Relaxed structures: BaSrTi2O6

Biaxial strain was applied to BaSrTi2O6 in the (110) plane. Positive strain is tensile. The atoms and the rest of the lattice relaxed, so that the only stress is the imposed one.

BaSrTi2O6 (Fm-3m), -2.4% biaxial strain in the (110) plane, relaxed in LDA (GPAW):
{"group": "Immm", "cell": {"a": 5.391, "b": 5.611, "c": 7.624}, "sites": [["Ba", "2c", 0, 0, 0.5], ["O", "2b", 0, 0.5, 0.5], ["O", "2d", 0, 0.5, 0], ["O", "8k", 0.25, 0.25, 0.25], ["Sr", "2a", 0, 0, 0], ["Ti", "4j", 0, 0.5, 0.2501]]}

BaSrTi2O6 (Fm-3m), -1.2% biaxial strain in the (110) plane, relaxed in LDA (GPAW):
{"group": "Immm", "cell": {"a": 5.457, "b": 5.566, "c": 7.718}, "sites": [["Ba", "2c", 0, 0, 0.5], ["O", "2b", 0, 0.5, 0.5], ["O", "2d", 0, 0.5, 0], ["O", "8k", 0.25, 0.25, 0.25], ["Sr", "2a", 0, 0, 0], ["Ti", "4j", 0, 0.5, 0.25]]}

BaSrTi2O6 (Fm-3m), +1.2% biaxial strain in the (110) plane, relaxed in LDA (GPAW):
{"group": "Immm", "cell": {"a": 5.483, "b": 5.59, "c": 7.905}, "sites": [["Ba", "2c", 0, 0, 0.5], ["O", "2b", 0, 0.5, 0.5], ["O", "2d", 0, 0.5, 0], ["O", "8k", 0.25, 0.25, 0.25], ["Sr", "2a", 0, 0, 0], ["Ti", "4j", 0, 0.5, 0.25]]}

BaSrTi2O6 (Fm-3m), +2.4% biaxial strain in the (110) plane, relaxed in LDA (GPAW):
{"group": "Immm", "cell": {"a": 5.444, "b": 5.656, "c": 7.999}, "sites": [["Ba", "2c", 0, 0, 0.5], ["O", "2b", 0, 0.5, 0.5], ["O", "2d", 0, 0.5, 0], ["O", "8k", 0.25, 0.25, 0.25], ["Sr", "2a", 0, 0, 0], ["Ti", "4j", 0, 0.5, 0.2501]]}

BaSrTi2O6 (Fm-3m), +2.4% biaxial strain in the (110) plane, other dimensions held, relaxed in LDA (GPAW):
{"group": "Immm", "cell": {"a": 5.524, "b": 5.656, "c": 7.999}, "sites": [["Ba", "2c", 0, 0, 0.5], ["O", "2b", 0, 0.5, 0.5], ["O", "2d", 0, 0.5, 0], ["O", "8k", 0.25, 0.25, 0.25], ["Sr", "2a", 0, 0, 0], ["Ti", "4j", 0, 0.5, 0.2501]]}
